Rb3CdH5 (I4/mcm)

Rb3CdH5 was built from Cs3CdH5 (I4/mcm) by replacing Cs by Rb.

Our DFT code relaxed the cell in r2SCAN, with our DFT code's soft PAW datasets, plane waves to 500 eV, Gaussian smearing of 0.02 eV. That geometry also served for the hybrid HSE06 (VASP) and PBEsol+SOC (GPAW). A copy was also relaxed with PBEsol (our DFT code).

Computing times, on virtual CPUs of a shared Intel Xeon server
Method | k-points | One run
r2SCAN (our DFT code) | 3×3×3 | 44 s on 1 CPU
PBEsol (our DFT code) | 3×3×3 | 34 s on 1 CPU
PBEsol+SOC (GPAW) | 3×3×3 | not given
r2SCAN+D4 (our DFT code) | 3×3×3 | 27 s on 1 CPU
mBEEF (VASP) | 3×3×3 | not given
HSE06 (VASP) | 2×2×2 | not given
HISS (our DFT code) | 2×2×2 | 59 s on 1 CPU
One run is the wall time to compute the 18-atom cell from scratch, at fixed geometry with those k-points, plus any analysis of its bands, orbitals and charges, which differs between methods.

The crystal is tetragonal (I4/mcm). Its primitive cell in fractional coordinates:
a, b, c = 8.277, 8.277, 8.277 Å; α, β, γ = 122.53°, 122.53°, 85.68°
H 0 0 0
H 0.5 0.5 0
H 0.9704 0.4704 0.759
H 0.0296 0.5296 0.241
H 0.4704 0.7114 0.5
H 0.5296 0.2886 0.5
H 0.7114 0.2114 0.241
H 0.2886 0.7886 0.759
H 0.2114 0.9704 0.5
H 0.7886 0.0296 0.5
Cd 0.75 0.25 0.5
Cd 0.25 0.75 0.5
Rb 0.25 0.25 0
Rb 0.75 0.75 0
Rb 0.6797 0.1797 0.8594
Rb 0.3203 0.8203 0.1406
Rb 0.1797 0.3203 0.5
Rb 0.8203 0.6797 0.5

Cd has 4 H at 1.83 Å.

At 0 K, r2SCAN finds no imaginary vibration at the zone centre.

Property | Method and value
Band gap (eV) | r2SCAN gives 3.58, HSE06 gives 4.18, PBEsol gives 2.94, PBEsol+SOC gives 2.97
Formation energy (eV/atom) | r2SCAN gives −0.250, PBEsol gives −0.194
Volume per atom (Å³) | r2SCAN gives 21.36, PBEsol gives 20.57
Mean static permittivity | r2SCAN gives 8.1, PBEsol gives 8.8
Bulk modulus (GPa) | PBEsol gives 15
Harmonic-mean electron mass (m_e) | r2SCAN gives 0.570, PBEsol gives 0.542

In r2SCAN the gap is indirect; the valence edge is mainly H s. mBEEF in the program VASP disagrees on the volume per atom, giving 22.91 Å³.